Relaxed structures: Co3PdNi2

One point defect at a time was put into Co3PdNi2: Co vacancy (next to 6 Co, 3 Ni and 3 Pd); Co-on-Pd antisite. The perfect cell has 54 atoms. Its lattice was held, and the atoms relaxed.

A neutral Co vacancy (next to 6 Co, 3 Ni and 3 Pd) in Co3PdNi2 (P-6m2), 54-atom cell, spin-polarized, relaxed in r2SCAN:
{"group": "P3m1", "cell": {"a": 7.635, "c": 12.29}, "sites": [["Co", "1a", 0, 0, 0.1779], ["Co", "1a", 0, 0, 0.5018], ["Co", "1b", "1/3", "2/3", 0.1796], ["Co", "1b", "1/3", "2/3", 0.5007], ["Co", "1b", "1/3", "2/3", 0.8207], ["Co", "1c", "2/3", "1/3", 0.1793], ["Co", "1c", "2/3", "1/3", 0.4997], ["Co", "1c", "2/3", "1/3", 0.8198], ["Co", "6e", 0.0003, 0.3329, 0.5005], ["Co", "6e", 0.0005, 0.3314, 0.8206], ["Co", "6e", 0.3326, 0.0001, 0.179], ["Ni", "3d", 0.1097, 0.2194, 0.6632], ["Ni", "3d", 0.1103, 0.5551, 0.6614], ["Ni", "3d", 0.1108, 0.2216, 0.3393], ["Ni", "3d", 0.1108, 0.5554, 0.3395], ["Ni", "3d", 0.4427, 0.2213, 0.6609], ["Ni", "3d", 0.4443, 0.2221, 0.3395], ["Pd", "3d", 0.1105, 0.221, 0.9967], ["Pd", "3d", 0.1112, 0.5556, 0], ["Pd", "3d", 0.4443, 0.2222, 0.9993]]}

A neutral Co vacancy (next to 6 Co, 3 Ni and 3 Pd) in Co3PdNi2 (P-6m2), 54-atom cell, spin-polarized, relaxed in PBEsol:
{"group": "P3m1", "cell": {"a": 7.604, "c": 12.159}, "sites": [["Co", "1a", 0, 0, 0.1769], ["Co", "1a", 0, 0, 0.5025], ["Co", "1b", "1/3", "2/3", 0.1799], ["Co", "1b", "1/3", "2/3", 0.4997], ["Co", "1b", "1/3", "2/3", 0.8211], ["Co", "1c", "2/3", "1/3", 0.1794], ["Co", "1c", "2/3", "1/3", 0.5005], ["Co", "1c", "2/3", "1/3", 0.8206], ["Co", "6e", 0.0001, 0.332, 0.1788], ["Co", "6e", 0.0002, 0.3324, 0.5006], ["Co", "6e", 0.3375, 0.0003, 0.8209], ["Ni", "3d", 0.1099, 0.2198, 0.6643], ["Ni", "3d", 0.1105, 0.5553, 0.339], ["Ni", "3d", 0.1106, 0.2211, 0.339], ["Ni", "3d", 0.1118, 0.5559, 0.6604], ["Ni", "3d", 0.4431, 0.2215, 0.6615], ["Ni", "3d", 0.4441, 0.222, 0.3391], ["Pd", "3d", 0.1105, 0.221, 0.9947], ["Pd", "3d", 0.1113, 0.5557, 0.0011], ["Pd", "3d", 0.444, 0.222, 0.9999]]}

A neutral Co-on-Pd antisite in Co3PdNi2 (P-6m2), 54-atom cell, spin-polarized, relaxed in r2SCAN:
{"group": "P-6m2", "cell": {"a": 7.635, "c": 12.29}, "sites": [["Co", "1a", 0, 0, 0], ["Co", "3k", 0.2218, 0.4436, 0.5], ["Co", "3k", 0.2225, 0.1112, 0.5], ["Co", "3k", 0.5558, 0.1116, 0.5], ["Co", "6n", 0.2179, 0.109, 0.1769], ["Co", "6n", 0.2224, 0.4447, 0.1791], ["Co", "6n", 0.5553, 0.1106, 0.1784], ["Ni", "2g", 0, 0, 0.3389], ["Ni", "2h", "1/3", "2/3", 0.3396], ["Ni", "2i", "2/3", "1/3", 0.3385], ["Ni", "12o", 0.333, 0.0001, 0.3388], ["Pd", "1c", "1/3", "2/3", 0], ["Pd", "1e", "2/3", "1/3", 0], ["Pd", "6l", 0.0004, 0.3292, 0]]}

A neutral Co-on-Pd antisite in Co3PdNi2 (P-6m2), 54-atom cell, spin-polarized, relaxed in PBEsol:
{"group": "P-6m2", "cell": {"a": 7.604, "c": 12.159}, "sites": [["Co", "1a", 0, 0, 0], ["Co", "3k", 0.2219, 0.4439, 0.5], ["Co", "3k", 0.2222, 0.1111, 0.5], ["Co", "3k", 0.5555, 0.1111, 0.5], ["Co", "6n", 0.2182, 0.1091, 0.1763], ["Co", "6n", 0.2223, 0.4446, 0.1789], ["Co", "6n", 0.5554, 0.1108, 0.1781], ["Ni", "2g", 0, 0, 0.3382], ["Ni", "2h", "1/3", "2/3", 0.339], ["Ni", "2i", "2/3", "1/3", 0.3384], ["Ni", "12o", 0.3331, 0.0003, 0.3382], ["Pd", "1c", "1/3", "2/3", 0], ["Pd", "1e", "2/3", "1/3", 0], ["Pd", "6l", 0.0003, 0.3294, 0]]}
